Relaxed structures: Cd6S3Se2Te

In Cd6S3Se2Te, every Cd atom was replaced by Zn or Hg. Each began in the structure of Cd6S3Se2Te, and the atoms and the lattice relaxed within its symmetry.

Cd6S3Se2Te (P31m), relaxed in r2SCAN:
{"group": "P31m", "cell": {"a": 7.44, "c": 7.019}, "sites": [["Cd", "1a", 0, 0, 0.031], ["Cd", "2b", "1/3", "2/3", 0.0077], ["Cd", "3c", 0, 0.6508, 0.4837], ["S", "3c", 0, 0.6618, 0.1211], ["Se", "2b", "1/3", "2/3", 0.6276], ["Te", "1a", 0, 0, 0.6282]]}

Cd6S3Se2Te (P31m), relaxed in PBEsol:
{"group": "P31m", "cell": {"a": 7.368, "c": 6.959}, "sites": [["Cd", "1a", 0, 0, 0.0309], ["Cd", "2b", "1/3", "2/3", 0.0081], ["Cd", "3c", 0, 0.651, 0.4832], ["S", "3c", 0, 0.662, 0.1209], ["Se", "2b", "1/3", "2/3", 0.628], ["Te", "1a", 0, 0, 0.6285]]}

Zn6S3Se2Te (P31m), relaxed in PBEsol:
{"group": "P31m", "cell": {"a": 6.806, "c": 6.462}, "sites": [["S", "3c", 0, 0.6615, 0.123], ["Se", "2b", "1/3", "2/3", 0.6276], ["Te", "1a", 0, 0, 0.628], ["Zn", "1a", 0, 0, 0.0309], ["Zn", "2b", "1/3", "2/3", 0.008], ["Zn", "3c", 0, 0.6491, 0.4816]]}

Hg6S3Se2Te (P31m), relaxed in PBEsol:
{"group": "P31m", "cell": {"a": 7.42, "c": 7.032}, "sites": [["Hg", "1a", 0, 0, 0.0261], ["Hg", "2b", "1/3", "2/3", 0.0089], ["Hg", "3c", 0, 0.6525, 0.483], ["S", "3c", 0, 0.6625, 0.1219], ["Se", "2b", "1/3", "2/3", 0.6288], ["Te", "1a", 0, 0, 0.6281]]}

Hg6S3Se2Te (P31m), held on the lattice of Cd6S3Se2Te, relaxed in r2SCAN:
{"group": "P31m", "cell": {"a": 7.44, "c": 7.019}, "sites": [["Hg", "1a", 0, 0, 0.027], ["Hg", "2b", "1/3", "2/3", 0.0092], ["Hg", "3c", 0, 0.6523, 0.4834], ["S", "3c", 0, 0.6624, 0.121], ["Se", "2b", "1/3", "2/3", 0.6286], ["Te", "1a", 0, 0, 0.6279]]}

Hg6S3Se2Te (P31m), held on the lattice of Cd6S3Se2Te, relaxed in PBEsol:
{"group": "P31m", "cell": {"a": 7.368, "c": 6.959}, "sites": [["Hg", "1a", 0, 0, 0.0277], ["Hg", "2b", "1/3", "2/3", 0.0096], ["Hg", "3c", 0, 0.6523, 0.4829], ["S", "3c", 0, 0.6626, 0.1208], ["Se", "2b", "1/3", "2/3", 0.629], ["Te", "1a", 0, 0, 0.6282]]}
